Y4CNS2 (P2/m)

The starting structure is a calculated one from the Alexandria database (agm004816158).

We optimised the atoms and lattice with plane-wave r2SCAN, keeping the symmetry. For comparison we relaxed it with PBEsol and the machine-learned potential PET-OMat-S.

Computing times, on virtual CPUs of a shared AMD EPYC server
Method | k-points | One run
r2SCAN | 6×10×6 | 84 s on 1 CPU
PBEsol | 6×10×6 | 56 s on 1 CPU
r2SCAN+SOC | 6×10×6 | 1.7 min on 2 CPUs
HSE06 | 5×8×5 | 50 s on 4 CPUs
HISS | 5×8×5 | 49 s on 4 CPUs
PET-OMat-S | n/a | under 1 s on 1 CPU
One run is the wall time to compute the 8-atom cell from scratch, at fixed geometry with those k-points, plus any analysis of its bands, orbitals and charges, which differs between methods.

The formation energy's elemental references include diamond-cubic C and the S8 molecule. The resistivity is only the part that phonons cause in a perfect, ordered crystal, by the Boltzmann equation with harmonic phonons and no thermal expansion. In tests, half of 74 compounds measured 1.1 to 2 times r2SCAN's value, or 1.2 to 2.1 times PBEsol's, in part from their defects. A quarter measured more, carbides often several times as much, and a few about a third less than was computed. The mean over directions is the inverse of the mean conductivity, and is near a polycrystal's value.

The crystal is monoclinic (P2/m). Its primitive cell in POSCAR format:
Y4CNS2
1.0
6.3536 0 -0.002
0 3.6725 0
-2.1194 0 6.2811
C N S Y
1 1 2 4
Direct
0 0 0
0.5 0.5 0
0 0.5 0.5
0.5 0 0.5
0.2621 0 0.7895
0.7379 0 0.2105
0.2371 0.5 0.2128
0.7629 0.5 0.7872

At 0 K, r2SCAN finds no imaginary vibration in a supercell of 128 atoms.

Property | r2SCAN | PBEsol | PET-OMat-S
Formation energy (eV/atom) | −1.891 | −1.720 | −1.658
Volume per atom (Å³) | 18.32 | 17.72 | 18.32
Resistivity from phonons at 300 K (mean over directions), in μΩ cm | 21.1 | 19.6 | n/a
Bulk modulus (GPa) | n/a | 122 | 108

It has no band gap in r2SCAN, and the states at the Fermi level are mainly Y d. It has none in HSE06 or HISS either.